Relaxed structures from a DFT study of S on Te's site in MoTe2 (P63/mmc)

They can include metastable forms and reference structures, such as a clean host or a free molecule. Learned potentials proposed many of the starting structures, and made any amorphous part.

A periodic cell (Mo18STe35), relaxed in r2SCAN+rVV10:
54
Lattice="10.6266 0 0 5.3133 9.2029 0 0 0 14.1809" pbc="T T T"
Te 1.78 1.018 1.747
Te 8.854 1.018 1.748
Te 10.63 4.094 1.747
Te 5.317 1.021 1.752
Te 3.546 4.089 1.752
Te 7.087 4.089 1.752
Te 5.316 7.156 1.752
Te 8.859 7.156 1.752
Te 12.401 7.157 1.752
Mo 3.54 2.038 3.545
Mo 7.084 2.038 3.545
Mo 10.626 2.038 3.531
Mo 5.311 5.106 3.546
Mo 8.854 5.106 3.545
Mo 12.395 5.106 3.545
Mo 7.082 8.175 3.544
Mo 10.625 8.173 3.544
Mo 14.167 8.175 3.546
Te 1.769 1.024 5.334
Te 5.317 1.02 5.338
Te 8.867 1.025 5.334
Te 3.544 4.088 5.338
Te 7.09 4.088 5.338
Te 10.631 4.081 5.334
Te 5.317 7.158 5.338
Te 8.858 7.156 5.338
Te 12.401 7.156 5.338
Te 3.504 2.038 8.831
Te 7.119 2.037 8.83
Te 5.312 5.109 8.816
Te 8.883 5.072 8.829
Te 12.373 5.077 8.833
Te 7.066 8.219 8.832
Te 10.628 8.178 8.799
Te 14.183 8.209 8.829
S 10.621 2.038 9.222
Mo 5.316 1.012 10.605
Mo 1.696 1.074 10.633
Mo 8.93 1.062 10.632
Mo 10.632 3.995 10.634
Mo 3.549 4.092 10.614
Mo 7.089 4.092 10.613
Mo 5.317 7.158 10.614
Mo 8.87 7.163 10.6
Mo 12.393 7.165 10.605
Te 3.536 2.037 12.397
Te 7.086 2.036 12.396
Te 5.315 5.109 12.41
Te 8.863 5.105 12.396
Te 12.39 5.105 12.395
Te 7.087 8.185 12.393
Te 10.625 8.176 12.403
Te 14.166 8.181 12.398
Te 10.62 2.037 12.533

A periodic cell (Mo38STe75), relaxed in r2SCAN+rVV10:
114
Lattice="-12.3977 -9.2029 0 -14.1688 6.1353 0 -7.0844 0 -14.1809" pbc="T T T"
Te -17.708 -8.182 -12.439
Te -26.566 -5.111 -12.429
Te -23.023 -5.113 -12.432
Te -19.482 -5.111 -12.438
Te -15.94 -5.114 -12.433
Te -28.338 -2.046 -12.433
Te -24.795 -2.046 -12.432
Te -21.253 -2.046 -12.433
Te -17.71 -2.047 -12.433
Te -14.169 -2.046 -12.432
Te -10.625 -2.044 -12.432
Te -26.566 1.024 -12.432
Te -23.024 1.023 -12.434
Te -19.482 1.024 -12.433
Te -15.942 1.021 -12.428
Te -12.394 1.021 -12.427
Te -8.857 1.022 -12.438
Te -21.254 4.091 -12.432
Te -17.71 4.089 -12.433
Mo -19.481 -7.159 -10.648
Mo -15.943 -7.16 -10.637
Mo -28.339 -4.09 -10.635
Mo -24.794 -4.091 -10.635
Mo -21.251 -4.092 -10.637
Mo -17.713 -4.093 -10.637
Mo -14.17 -4.091 -10.636
Mo -26.568 -1.023 -10.637
Mo -23.025 -1.022 -10.637
Mo -19.482 -1.023 -10.637
Mo -15.941 -1.025 -10.634
Mo -12.398 -1.025 -10.635
Mo -8.855 -1.019 -10.636
Mo -24.794 2.046 -10.636
Mo -21.253 2.046 -10.636
Mo -17.713 2.046 -10.634
Mo -14.168 2.044 -10.635
Mo -10.622 2.045 -10.634
Mo -19.482 5.116 -10.637
Te -17.719 -8.175 -8.841
Te -23.021 -5.113 -8.838
Te -19.481 -5.123 -8.842
Te -15.941 -5.114 -8.841
Te -12.396 -5.112 -8.841
Te -28.34 -2.044 -8.84
Te -24.796 -2.045 -8.841
Te -21.253 -2.046 -8.841
Te -17.713 -2.049 -8.84
Te -14.169 -2.047 -8.839
Te -10.623 -2.044 -8.84
Te -23.023 1.022 -8.84
Te -19.483 1.021 -8.84
Te -15.94 1.022 -8.839
Te -12.394 1.021 -8.839
Te -8.845 1.028 -8.84
Te -21.252 4.094 -8.841
Te -17.713 4.092 -8.839
Te -14.168 4.09 -8.84
Te -12.411 -7.159 -5.355
Te -24.787 -4.097 -5.358
Te -14.181 -4.095 -5.357
Te -10.623 -4.082 -5.356
Te -23.021 -1.033 -5.357
Te -19.485 -1.027 -5.363
Te -15.947 -1.03 -5.359
Te -12.393 -1.022 -5.362
Te -14.159 2.044 -5.358
Te -21.255 2.057 -5.359
Te -17.716 2.056 -5.36
Te -15.947 5.117 -5.361
Te -15.997 -7.161 -5.341
Te -21.224 -4.137 -5.343
Te -17.746 -4.135 -5.342
Te -8.833 -0.973 -5.342
Te -5.34 -0.972 -5.342
Te -10.573 2.039 -5.341
S -19.485 -7.159 -4.955
Mo -14.188 -8.182 -3.562
Mo -23.02 -5.117 -3.553
Mo -15.948 -5.114 -3.552
Mo -12.402 -5.108 -3.564
Mo -8.851 -5.114 -3.565
Mo -24.8 -2.051 -3.564
Mo -21.244 -2.059 -3.564
Mo -17.723 -2.056 -3.565
Mo -14.169 -2.047 -3.565
Mo -10.621 -2.031 -3.563
Mo -7.086 -2.039 -3.553
Mo -19.486 1.023 -3.566
Mo -15.941 1.023 -3.568
Mo -12.383 1.019 -3.564
Mo -17.719 4.106 -3.564
Mo -14.17 4.092 -3.565
Mo -19.484 -5.209 -3.529
Mo -8.774 1.069 -3.528
Mo -5.398 1.071 -3.529
Te -15.955 -7.158 -1.761
Te -12.406 -7.157 -1.772
Te -24.799 -4.092 -1.763
Te -21.248 -4.1 -1.761
Te -17.722 -4.097 -1.762
Te -14.17 -4.089 -1.763
Te -10.623 -4.087 -1.772
Te -7.084 -4.092 -1.763
Te -23.024 -1.029 -1.773
Te -19.485 -1.023 -1.768
Te -15.946 -1.025 -1.774
Te -12.397 -1.022 -1.767
Te -8.854 -1.012 -1.76
Te -5.32 -1.011 -1.762
Te -14.166 2.043 -1.774
Te -10.617 2.042 -1.761
Te -17.713 2.051 -1.774
Te -15.945 5.113 -1.767
Te -7.086 2.046 -1.624

A periodic cell (Mo18STe35), relaxed in HSE06:
54
Lattice="10.6266 0 0 5.3133 9.2029 0 0 0 14.1809" pbc="T T T"
Te 1.779 1.018 1.769
Te 5.316 1.021 1.774
Te 8.853 1.018 1.77
Te 3.545 4.089 1.773
Te 7.086 4.088 1.774
Te 10.63 4.093 1.769
Te 5.316 7.156 1.774
Te 8.858 7.156 1.774
Te 12.401 7.156 1.774
Mo 3.541 2.039 3.545
Mo 7.084 2.039 3.545
Mo 10.626 2.039 3.531
Mo 5.312 5.107 3.546
Mo 8.855 5.106 3.544
Mo 12.396 5.107 3.545
Mo 7.083 8.175 3.545
Mo 10.625 8.174 3.544
Mo 14.168 8.175 3.546
Te 1.768 1.024 5.312
Te 5.316 1.02 5.316
Te 8.866 1.024 5.313
Te 3.543 4.087 5.316
Te 7.089 4.087 5.317
Te 10.63 4.08 5.312
Te 5.316 7.157 5.317
Te 8.857 7.155 5.317
Te 12.4 7.156 5.316
Te 5.313 5.109 8.838
Te 10.629 8.179 8.821
Te 3.504 2.039 8.852
Te 7.119 2.037 8.852
Te 8.884 5.073 8.851
Te 12.374 5.078 8.855
Te 7.067 8.219 8.853
Te 14.184 8.21 8.851
S 10.621 2.039 9.244
Mo 5.315 1.011 10.605
Mo 1.695 1.073 10.633
Mo 8.93 1.062 10.632
Mo 10.631 3.995 10.634
Mo 3.548 4.091 10.614
Mo 7.089 4.092 10.613
Mo 5.317 7.157 10.614
Mo 8.87 7.162 10.599
Mo 12.392 7.165 10.605
Te 3.536 2.038 12.375
Te 7.087 2.036 12.374
Te 5.316 5.11 12.388
Te 8.864 5.106 12.374
Te 12.391 5.106 12.373
Te 7.088 8.186 12.371
Te 10.626 8.177 12.381
Te 14.167 8.181 12.376
Te 10.621 2.037 12.512

A periodic cell (Mo18STe35), relaxed in DD-RSH-CAM:
54
Lattice="10.6266 0 0 5.3133 9.2029 0 0 0 14.1809" pbc="T T T"
Te 1.779 1.018 1.765
Te 5.317 1.021 1.77
Te 8.853 1.018 1.766
Te 3.545 4.089 1.769
Te 7.087 4.089 1.77
Te 10.63 4.093 1.765
Te 5.316 7.156 1.77
Te 8.858 7.156 1.77
Te 12.401 7.156 1.77
Mo 3.541 2.039 3.545
Mo 7.084 2.039 3.545
Mo 10.626 2.039 3.531
Mo 5.312 5.107 3.546
Mo 8.855 5.106 3.544
Mo 12.396 5.106 3.545
Mo 7.083 8.175 3.545
Mo 10.625 8.174 3.544
Mo 14.167 8.175 3.546
Te 1.769 1.024 5.316
Te 5.316 1.02 5.32
Te 8.866 1.024 5.317
Te 3.543 4.088 5.32
Te 7.089 4.087 5.321
Te 10.63 4.081 5.316
Te 5.316 7.157 5.321
Te 8.858 7.155 5.321
Te 12.4 7.156 5.32
Te 3.504 2.038 8.848
Te 7.119 2.037 8.848
Te 5.313 5.109 8.834
Te 8.883 5.072 8.847
Te 7.067 8.219 8.849
Te 10.629 8.179 8.817
Te 14.183 8.21 8.847
Te 12.374 5.078 8.851
S 10.621 2.038 9.24
Mo 5.315 1.012 10.605
Mo 1.695 1.073 10.633
Mo 8.93 1.062 10.632
Mo 10.631 3.995 10.634
Mo 3.548 4.091 10.614
Mo 7.089 4.092 10.613
Mo 5.317 7.157 10.614
Mo 8.87 7.162 10.6
Mo 12.392 7.165 10.605
Te 3.536 2.037 12.379
Te 7.087 2.036 12.378
Te 5.315 5.11 12.392
Te 8.864 5.106 12.378
Te 12.39 5.106 12.377
Te 7.087 8.185 12.375
Te 10.626 8.176 12.385
Te 14.166 8.181 12.38
Te 10.62 2.037 12.516
